Relaxed structures: ZrTaV4

In ZrTaV4, every Ta atom was replaced by Nb or Hf. Each began in the structure of ZrTaV4, and the atoms and the lattice relaxed within its symmetry.

ZrTaV4 (Cm), relaxed in r2SCAN:
{"group": "Cm", "cell": {"a": 10.338, "b": 10.135, "c": 8.732, "beta": 124.65}, "sites": [["Ta", "2a", 0.0087, 0, 0.0133], ["Ta", "2a", 0.3869, 0.5, 0.2632], ["Ta", "4b", 0.0094, 0.2477, 0.5085], ["V", "2a", 0.1849, 0, 0.6258], ["V", "2a", 0.1958, 0.5, 0.6295], ["V", "2a", 0.4446, 0.5, 0.6303], ["V", "2a", 0.4471, 0, 0.6256], ["V", "4b", 0.1866, 0.1295, 0.8813], ["V", "4b", 0.1933, 0.1222, 0.3831], ["V", "4b", 0.2024, 0.3786, 0.8878], ["V", "4b", 0.2038, 0.3725, 0.3868], ["V", "4b", 0.2041, 0.2498, 0.1437], ["V", "4b", 0.4474, 0.2612, 0.1427], ["Zr", "2a", 0.0121, 0.5, 0.0128], ["Zr", "2a", 0.3837, 0, 0.2576], ["Zr", "4b", 0.3824, 0.2493, 0.7596]]}

ZrTaV4 (Cm), relaxed in HSE06:
{"group": "Cm", "cell": {"a": 10.289, "b": 10.152, "c": 8.574, "beta": 123.57}, "sites": [["Ta", "2a", 0.0114, 0, 0.0125], ["Ta", "2a", 0.3901, 0.5, 0.269], ["Ta", "4b", 0.01, 0.2487, 0.5079], ["V", "2a", 0.189, 0, 0.6427], ["V", "2a", 0.1939, 0.5, 0.6115], ["V", "2a", 0.4421, 0.5, 0.6325], ["V", "2a", 0.4463, 0, 0.6249], ["V", "4b", 0.1803, 0.1398, 0.881], ["V", "4b", 0.1964, 0.1164, 0.3881], ["V", "4b", 0.203, 0.368, 0.3795], ["V", "4b", 0.2047, 0.3873, 0.8854], ["V", "4b", 0.2073, 0.2504, 0.1488], ["V", "4b", 0.447, 0.2683, 0.1434], ["Zr", "2a", 0.0102, 0.5, 0.0133], ["Zr", "2a", 0.3816, 0, 0.2503], ["Zr", "4b", 0.3803, 0.2484, 0.7599]]}

ZrNbV4 (Cm), relaxed in PBEsol:
{"group": "Cm", "cell": {"a": 10.126, "b": 10.13, "c": 8.768, "beta": 125.25}, "sites": [["Nb", "2a", 0.1222, 0.5, 0.7382], ["Nb", "2a", 0.4999, 0, 0.988], ["Nb", "4b", 0.4998, 0.2485, 0.4916], ["V", "2a", 0.0614, 0, 0.3693], ["V", "2a", 0.0625, 0.5, 0.3688], ["V", "2a", 0.3111, 0.5, 0.3651], ["V", "2a", 0.3198, 0, 0.373], ["V", "4b", 0.0613, 0.2556, 0.8606], ["V", "4b", 0.3073, 0.3741, 0.6133], ["V", "4b", 0.3076, 0.2501, 0.8606], ["V", "4b", 0.308, 0.3764, 0.1122], ["V", "4b", 0.3148, 0.1238, 0.6167], ["V", "4b", 0.316, 0.1263, 0.1169], ["Zr", "2a", 0.1243, 0, 0.7388], ["Zr", "2a", 0.497, 0.5, 0.9881], ["Zr", "4b", 0.1251, 0.2508, 0.2412]]}

ZrNbV4 (Cm), relaxed in HSE06:
{"group": "Cm", "cell": {"a": 10.241, "b": 10.21, "c": 8.512, "beta": 122.93}, "sites": [["Nb", "2a", 0.0119, 0, 0.01], ["Nb", "2a", 0.3879, 0.5, 0.2674], ["Nb", "4b", 0.0099, 0.2495, 0.5079], ["V", "2a", 0.1914, 0, 0.6463], ["V", "2a", 0.1934, 0.5, 0.6113], ["V", "2a", 0.4424, 0.5, 0.6319], ["V", "2a", 0.4449, 0, 0.6269], ["V", "4b", 0.1844, 0.1381, 0.8828], ["V", "4b", 0.1959, 0.116, 0.389], ["V", "4b", 0.2021, 0.3874, 0.8839], ["V", "4b", 0.2034, 0.3669, 0.3812], ["V", "4b", 0.2045, 0.2504, 0.1439], ["V", "4b", 0.4475, 0.2675, 0.1431], ["Zr", "2a", 0.0099, 0.5, 0.014], ["Zr", "2a", 0.3825, 0, 0.2527], ["Zr", "4b", 0.3814, 0.2491, 0.7601]]}

HfZrV4 (Cm), relaxed in PBEsol:
{"group": "Cm", "cell": {"a": 10.238, "b": 10.232, "c": 8.838, "beta": 125.02}, "sites": [["Hf", "2a", 0.0094, 0, 0.0103], ["Hf", "2a", 0.3843, 0.5, 0.2604], ["Hf", "4b", 0.0096, 0.2502, 0.5101], ["V", "2a", 0.1907, 0, 0.6316], ["V", "2a", 0.1975, 0.5, 0.6332], ["V", "2a", 0.4464, 0, 0.6317], ["V", "2a", 0.4467, 0.5, 0.633], ["V", "4b", 0.1929, 0.1269, 0.8847], ["V", "4b", 0.195, 0.1237, 0.3846], ["V", "4b", 0.1989, 0.3767, 0.8855], ["V", "4b", 0.1995, 0.2499, 0.138], ["V", "4b", 0.2002, 0.3733, 0.386], ["V", "4b", 0.4472, 0.2549, 0.138], ["Zr", "2a", 0.0087, 0.5, 0.0103], ["Zr", "2a", 0.3849, 0, 0.2597], ["Zr", "4b", 0.3837, 0.2493, 0.7603]]}

HfZrV4 (Cm), relaxed in HSE06:
{"group": "Cm", "cell": {"a": 10.394, "b": 10.304, "c": 8.731, "beta": 123.05}, "sites": [["Hf", "2a", 0.0157, 0, 0.0157], ["Hf", "2a", 0.382, 0.5, 0.2657], ["Hf", "4b", 0.0116, 0.2557, 0.5075], ["V", "2a", 0.1823, 0, 0.664], ["V", "2a", 0.215, 0.5, 0.5938], ["V", "2a", 0.4451, 0.5, 0.6354], ["V", "2a", 0.4649, 0, 0.6502], ["V", "4b", 0.1827, 0.146, 0.8886], ["V", "4b", 0.187, 0.3549, 0.3575], ["V", "4b", 0.2015, 0.1003, 0.403], ["V", "4b", 0.2055, 0.2523, 0.1527], ["V", "4b", 0.2101, 0.3876, 0.8851], ["V", "4b", 0.436, 0.265, 0.1299], ["Zr", "2a", 0.0068, 0.5, 0.005], ["Zr", "2a", 0.3831, 0, 0.2508], ["Zr", "4b", 0.3795, 0.2455, 0.7578]]}

HfZrV4 (Cm), held on the lattice of ZrTaV4, relaxed in r2SCAN:
{"group": "Cm", "cell": {"a": 10.337, "b": 10.136, "c": 8.73, "beta": 124.64}, "sites": [["Hf", "2a", 0.0098, 0, 0.0092], ["Hf", "2a", 0.385, 0.5, 0.2619], ["Hf", "4b", 0.0116, 0.2528, 0.5107], ["V", "2a", 0.1867, 0, 0.6418], ["V", "2a", 0.1981, 0.5, 0.6168], ["V", "2a", 0.4431, 0, 0.6269], ["V", "2a", 0.4494, 0.5, 0.6348], ["V", "4b", 0.1876, 0.1354, 0.8892], ["V", "4b", 0.1959, 0.1188, 0.3881], ["V", "4b", 0.1981, 0.385, 0.8816], ["V", "4b", 0.2007, 0.2505, 0.1391], ["V", "4b", 0.2056, 0.3674, 0.3845], ["V", "4b", 0.4484, 0.2619, 0.1388], ["Zr", "2a", 0.0064, 0.5, 0.0123], ["Zr", "2a", 0.3855, 0, 0.2549], ["Zr", "4b", 0.3814, 0.2465, 0.7611]]}

HfZrV4 (Cm), held on the lattice of ZrTaV4, relaxed in PBEsol:
{"group": "Cm", "cell": {"a": 10.144, "b": 10.094, "c": 8.732, "beta": 125.05}, "sites": [["Hf", "2a", 0.0095, 0, 0.0104], ["Hf", "2a", 0.3841, 0.5, 0.2602], ["Hf", "4b", 0.0096, 0.2501, 0.5102], ["V", "2a", 0.1923, 0, 0.6319], ["V", "2a", 0.197, 0.5, 0.6342], ["V", "2a", 0.4465, 0.5, 0.6332], ["V", "2a", 0.4466, 0, 0.6326], ["V", "4b", 0.1941, 0.1261, 0.8845], ["V", "4b", 0.1951, 0.1241, 0.3844], ["V", "4b", 0.1987, 0.376, 0.8857], ["V", "4b", 0.1989, 0.25, 0.1375], ["V", "4b", 0.1992, 0.374, 0.386], ["V", "4b", 0.4472, 0.2536, 0.1374], ["Zr", "2a", 0.009, 0.5, 0.0102], ["Zr", "2a", 0.3845, 0, 0.2598], ["Zr", "4b", 0.3839, 0.2494, 0.7602]]}

HfZrV4 (Cm), held on the lattice of ZrTaV4, relaxed in HSE06:
{"group": "Cm", "cell": {"a": 10.274, "b": 10.154, "c": 8.567, "beta": 123.37}, "sites": [["Hf", "2a", 0.0133, 0, 0.0132], ["Hf", "2a", 0.3815, 0.5, 0.2658], ["Hf", "4b", 0.0115, 0.2544, 0.5088], ["V", "2a", 0.1837, 0, 0.6665], ["V", "2a", 0.2176, 0.5, 0.6083], ["V", "2a", 0.4239, 0.5, 0.6214], ["V", "2a", 0.4711, 0, 0.6566], ["V", "4b", 0.1826, 0.1405, 0.8842], ["V", "4b", 0.1848, 0.3554, 0.3542], ["V", "4b", 0.2034, 0.0998, 0.404], ["V", "4b", 0.2071, 0.2478, 0.1487], ["V", "4b", 0.2079, 0.3811, 0.8838], ["V", "4b", 0.441, 0.2642, 0.1342], ["Zr", "2a", 0.0066, 0.5, 0.0066], ["Zr", "2a", 0.3875, 0, 0.2551], ["Zr", "4b", 0.3804, 0.2436, 0.7576]]}
